Relaxed structures: Cd4S2SeTe

The amount of Al in Cd4S2SeTe was varied, by putting it in place of one Cd atom (next to 1 S and 3 Se) in cells of 32 and 8 atoms. In each cell the atoms and the lattice relaxed.

Cd4S2SeTe (R3m), relaxed in PBEsol (VASP):
{"group": "R3m", "cell": {"a": 4.28, "c": 42.121}, "sites": [["Cd", "3a", 0, 0, 0.0004], ["Cd", "3a", 0, 0, 0.2497], ["Cd", "3a", 0, 0, 0.5055], ["Cd", "3a", 0, 0, 0.7439], ["S", "3a", 0, 0, 0.1896], ["S", "3a", 0, 0, 0.6843], ["Se", "3a", 0, 0, 0.9377], ["Te", "3a", 0, 0, 0.4389]]}

Al substituting for Cd (next to 1 S and 3 Se) in Cd4S2SeTe (R3m), 6.25% Al, relaxed in PBEsol (VASP):
{"group": "R3m", "cell": {"a": 8.562, "c": 41.956}, "sites": [["Al", "3a", 0, 0, 0.751], ["Cd", "3a", 0, 0, 0.2572], ["Cd", "3a", 0, 0, 0.4949], ["Cd", "3a", 0, 0, 0.998], ["Cd", "9b", 0.0044, 0.5022, 0.7507], ["Cd", "9b", 0.1672, 0.3343, 0.5892], ["Cd", "9b", 0.1679, 0.3358, 0.8272], ["Cd", "9b", 0.1685, 0.337, 0.3328], ["S", "3a", 0, 0, 0.3178], ["S", "3a", 0, 0, 0.8054], ["S", "9b", 0.0002, 0.5001, 0.3157], ["S", "9b", 0.1674, 0.3348, 0.1438], ["Se", "3a", 0, 0, 0.0612], ["Se", "9b", 0.1775, 0.3551, 0.3975], ["Te", "3a", 0, 0, 0.5614], ["Te", "9b", 0.1672, 0.3343, 0.8941]]}

Al substituting for Cd (next to 1 S and 3 Se) in Cd4S2SeTe (R3m), 25% Al, relaxed in PBEsol (VASP):
8
Lattice="2.154 3.7309 0 -2.154 3.7309 0 0 -2.4873 13.4729" pbc="T T T"
S 0 4.975 0.605
Cd 0 4.975 3.126
Te 0 2.487 4.309
Cd 0 2.487 7.11
S 0 0 7.834
Al 0 0 10.134
Se 0 4.975 10.707
Cd 0 4.975 13.436
